Relaxed structures: AsS2

One point defect at a time was put into a sheet of AsS2: S vacancy (next to 1 S); As-on-S antisite (next to 1 S); S vacancy (next to 2 As). The perfect cell has 30 atoms. Its lattice was held, and the atoms relaxed.

A sheet of AsS2, relaxed in PBEsol:
30
Lattice="-9.4038 7.4801 0 -4.1918 -11.2611 0 0 0 15.7635" pbc="T T F"
S -9.088 -7.339 6.471
S -10.13 -3.59 6.471
S -2.811 -3.574 6.471
S -11.173 0.158 6.471
S -3.854 0.174 6.471
S -3.785 -9.945 7.164
S -4.827 -6.197 7.164
S -5.869 -2.448 7.164
S -6.912 1.3 7.164
S -7.954 5.048 7.164
As -7.221 -8.409 7.467
As -8.263 -4.661 7.467
As -9.306 -0.912 7.467
As -1.987 -0.896 7.467
As -10.348 2.836 7.467
As -3.07 -7.255 8.296
As -11.432 -3.523 8.296
As -4.113 -3.506 8.296
As -5.155 0.242 8.296
As -6.198 3.99 8.296
S -5.22 -10.344 8.599
S -6.263 -6.596 8.599
S -7.305 -2.848 8.599
S -8.347 0.901 8.599
S -9.39 4.649 8.599
S -9.343 -5.391 9.293
S -2.024 -5.374 9.293
S -10.385 -1.642 9.293
S -3.066 -1.626 9.293
S -4.109 2.122 9.293

A neutral S vacancy (next to 1 S) in a sheet of AsS2, 30-atom cell, relaxed in PBEsol:
29
Lattice="-9.4038 7.4801 0 -4.1918 -11.2611 0 0 0 15.7635" pbc="T T F"
S -11.159 0.108 6.388
S -9.039 -7.352 6.499
S -3.069 -3.577 6.477
S -9.873 -3.52 6.487
S -3.992 0.188 6.464
S -4.782 -6.298 7.129
S -13.102 -2.561 7.174
S -6.905 1.569 7.191
S -7.882 5.13 7.21
As -7.942 -4.678 7.336
As -10.489 2.911 7.342
As -2.143 -0.988 7.405
As -9.236 -0.757 7.401
As -7.192 -8.488 7.453
S -6.503 -2.857 7.862
As -3.005 -7.324 8.26
As -11.201 -3.506 8.308
As -5.246 0.351 8.309
As -4.328 -3.674 8.381
As -6.067 4.142 8.371
S -5.195 -10.458 8.539
S -8.443 1.144 8.516
S -9.444 4.694 8.504
S -6.201 -6.695 8.588
S -9.073 -5.246 9.238
S -3.273 -1.684 9.227
S -10.224 -1.544 9.247
S -11.412 2.081 9.214
S -4.048 2.084 9.324

A neutral As-on-S antisite (next to 1 S) in a sheet of AsS2, 30-atom cell, relaxed in PBEsol:
30
Lattice="-9.4038 7.4801 0 -4.1918 -11.2611 0 0 0 15.7635" pbc="T T F"
S -4.929 3.841 6.348
S -10.239 -3.482 6.405
S -2.743 -3.607 6.534
S -11.187 0.214 6.541
S -3.776 0.188 6.457
S -5.781 -2.496 7.13
S -6.924 1.146 7.106
S -8.01 5.032 7.072
S -3.836 -9.852 7.207
S -4.806 -6.156 7.233
As -8.364 -4.583 7.348
As -7.273 -8.348 7.434
As -1.935 -0.877 7.508
As -10.297 2.773 7.53
As -9.215 -1.047 7.57
As -11.508 -3.537 8.247
As -6.243 3.954 8.164
As -5.112 0.21 8.258
As -3.018 -7.244 8.369
As -4.032 -3.505 8.365
S -6.345 -6.457 8.559
S -8.261 0.794 8.645
S -9.335 4.631 8.607
S -5.238 -10.313 8.655
As -7.372 -2.728 8.695
S -9.418 -5.425 9.146
S -4.177 2.17 9.246
S -3.027 -1.59 9.332
S -10.383 -1.737 9.356
S -11.372 2.12 9.386

A neutral S vacancy (next to 2 As) in a sheet of AsS2, 30-atom cell, relaxed in PBEsol:
29
Lattice="-9.4038 7.4801 0 -4.1918 -11.2611 0 0 0 15.7635" pbc="T T F"
S -10.061 -3.835 6.287
S -11.238 0.279 6.32
S -2.839 -3.567 6.509
S -3.872 0.159 6.56
S -4.956 3.84 6.558
S -13.068 -2.414 7.073
S -4.895 -6.174 7.246
S -5.895 -2.415 7.201
As -9.501 -1 7.176
S -6.996 1.193 7.28
S -7.943 5.142 7.286
As -8.233 -4.775 7.429
As -7.26 -8.457 7.537
As -1.94 -0.896 7.477
As -10.338 2.884 7.485
As -11.039 -2.946 8.09
As -3.062 -7.2 8.198
As -4.119 -3.452 8.349
As -5.177 0.193 8.395
As -6.233 4.043 8.401
S -7.401 -2.886 8.54
S -5.048 -10.347 8.551
S -8.516 0.655 8.567
S -6.296 -6.639 8.689
S -9.417 4.672 8.654
S -9.301 -5.385 9.308
S -2.03 -5.386 9.275
S -3.006 -1.6 9.324
S -4.1 2.066 9.376
